Computed properties of LaYAl2 (Amm2)

This crystal was built from LaYGa2 (Amm2) by replacing Ga by Al.

r2SCAN: meta-GGA DFT (our DFT code), gave the structure
PBEsol: plane-wave DFT (our DFT code), relaxed for itself

Computing times, on virtual CPUs of a shared AMD EPYC server
Method | k-points | One run
r2SCAN (our DFT code) | 10×10×10 | 85 s on 1 CPU
PBEsol (our DFT code) | 10×10×10 | 45 s on 1 CPU
LAK (VASP) | 10×10×10 | not given
HSE06 (our DFT code) | 8×8×8 | 76 s on 4 CPUs
One run is the wall time to compute the 4-atom cell from scratch, at fixed geometry with those k-points, plus any analysis of its bands, orbitals and charges, which differs between methods.

The plasma energy is the unscreened one, from the bands' slopes on the Fermi surface, which was sampled on a fine grid of its own, and not on the k-mesh. It is not the plasmon's energy, which is shifted by transitions between bands. Among metals that have been measured, Drude fits to optical data mostly come within 10% of such values for simple and noble metals. They are up to about 40% lower for transition metals and their compounds, and lower still for strongly correlated ones. The mean over directions is a root mean square. The resistivity is only the part that phonons cause in a perfect, ordered crystal, by the Boltzmann equation with harmonic phonons and no thermal expansion. In tests, half of 74 compounds measured 1.1 to 2 times r2SCAN's value, or 1.2 to 2.1 times PBEsol's, in part from their defects. A quarter measured more, carbides often several times as much, and a few about a third less than was computed. With a mean free path under about 3 nm a real metal's resistivity begins to saturate. That is left out, and may be why PBEsol puts titanium's and vanadium's about 25% high. Vanadium's is 60% high in r2SCAN, which makes its coupling too strong. The mean over directions is the inverse of the mean conductivity, and is near a polycrystal's value.

The crystal is orthorhombic (Amm2). Its primitive cell in fractional coordinates:
a, b, c = 4.269, 6.184, 6.184 Å; α, β, γ = 43.16°, 90°, 90°
Al 0 0.2853 0.2853
Al 0.5 0.4221 0.4221
Y 0.5 0.7228 0.7228
La 0 0.9992 0.9992

Property | r2SCAN | PBEsol
Formation energy (eV/atom) | −0.436 | −0.346
Volume per atom (Å³) | 27.91 | 26.66
Resistivity from phonons at 300 K (mean over directions), in μΩ cm | 91.6 | 96.5
Drude plasma energy (mean over directions), in eV | 2.22 | 2.33

It has no band gap in r2SCAN, and the states at the Fermi level are mainly Y d, La d and Al p. It has none in HSE06 either.

At 0 K, r2SCAN finds no imaginary vibration in a supercell of 108 atoms.